Computed properties of BaHgF4 (R-3m)

This crystal was derived from BaCdF4 (R-3m; itself made from BaF2 by substitution) by replacing Cd by Hg.

Method
Structure relaxed by PBEsol in the program Quantum ESPRESSO. Also run on that structure: G0W0@PBE (VASP) and GLLB-SC (GPAW). Relaxed separately: the machine-learned potential PET-MAD-S 1.6.

Computing times, on virtual CPUs of a shared server
Method | k-points | One run
PBEsol (Quantum ESPRESSO) | 7×7×7 | 2.4 min on 1 CPU
GLLB-SC (GPAW) | 7×7×7 | not given
HSE06 (VASP) | 4×4×4 | not given
G0W0@PBE (VASP) | 3×3×3 | not given
PET-MAD-S 1.6 | n/a | under 1 s on 1 CPU
One run is the wall time to compute the 6-atom cell from scratch, at fixed geometry with those k-points, plus any analysis of its bands, orbitals and charges, which differs between methods.

A machine-learned potential finds that this structure, once disturbed, distorts and gains at least 23 meV per atom. The G0W0@PBE gap is rough, as its k-mesh is coarse. Spin-orbit coupling is left out of the properties listed below, though the crystal holds Hg.

Structure
The crystal is trigonal, R-3m (No. 166, hexagonal axes), with a = 4.184 Å, c = 19.962 Å. Its sites are F 6c (0, 0, 0.3672), 6c (0, 0, 0.1175); Hg 3a (0, 0, 0); Ba 3b (0, 0, 1/2). Ba has 8 F at 2.61 to 2.65 Å; Hg has 8 F at 2.35 to 2.51 Å.

Properties
Band gap (eV): PBEsol gives 2.20, G0W0@PBE gives 4.36, GLLB-SC gives 5.01
Formation energy (eV/atom): PBEsol gives −2.602, PET-MAD-S 1.6 gives −2.884
Volume per atom (Å³): PBEsol gives 16.81, PET-MAD-S 1.6 gives 16.98
Bulk modulus (GPa): PET-MAD-S 1.6 gives 72
Harmonic-mean electron mass (m_e): PBEsol gives 0.570, GLLB-SC gives 0.774
Highest TO phonon at Γ (cm⁻¹): PBEsol gives 319, PET-MAD-S 1.6 gives 313

In PBEsol the gap is indirect; the valence edge is mainly F p.

Stability
At 0 K, PBEsol finds almost no stiffness against one strain.